Computed properties of Ti3NbRu2 (P4/mmm)

This crystal was built from Ti3MoCo2 (P4/mmm) by replacing Mo by Nb, then replacing Co by Ru.

Method
The geometry is from PBEsol (our DFT code, 420 eV cutoff) under symmetry constraints. Values from the hybrid HSE06 (our DFT code), the machine-learned potential PET-OMat-S and r2SCAN (our DFT code) follow a separate relaxation.

Computing times, on virtual CPUs of a shared AMD EPYC server
Method | k-points | One run
PBEsol (our DFT code) | 13×13×4 | 34 s on 1 CPU
r2SCAN (our DFT code) | 13×13×4 | 30 s on 1 CPU
r2SCAN-L (VASP) | 13×13×4 | not given
HSE06 (our DFT code) | 11×11×3 | 50 s on 4 CPUs
PET-OMat-S | n/a | under 1 s on 1 CPU
One run is the wall time to compute the 6-atom cell from scratch, at fixed geometry with those k-points, plus any analysis of its bands, orbitals and charges, which differs between methods.

HSE06 tends to make a metal's bands too wide and its moments too large, so a GGA is often nearer to measurement. The density of states is a broadened average over interpolated bands, and can be 20% or more from the value at the Fermi level itself.

Properties
Property | PBEsol | HSE06 | PET-OMat-S | r2SCAN
Formation energy (eV/atom) | −0.500 | −0.651 | −0.492 | −0.556
Volume per atom (Å³) | 15.02 | 15.32 | 15.63 | 15.41
Bulk modulus (GPa) | 194 | 196 | 174 | 187
Density of states at E_F (states/eV per atom) | 0.64 | 0.54 | n/a | 0.64
Shear modulus (GPa) | 86 | 93 | 74 | 85
Debye temperature from elasticity (K) | 440 | 459 | 412 | 439
Highest phonon at Γ (cm⁻¹) | 344 | 371 | 334 | 350

It has no band gap in PBEsol, and the states at the Fermi level are mainly Ti d and Nb d. It has none in HSE06 either.

Stability
At 0 K, PBEsol finds no imaginary vibration at the zone centre.

Structure
The crystal is tetragonal (P4/mmm). Its primitive cell in POSCAR format:
Ti3NbRu2
1.0
3.0543 0 0
0 3.0543 0
0 0 9.6628
Ti Ru Nb
3 2 1
Direct
0 0 0
0 0 0.3139
0 0 0.6861
0.5 0.5 0.1582
0.5 0.5 0.8418
0.5 0.5 0.5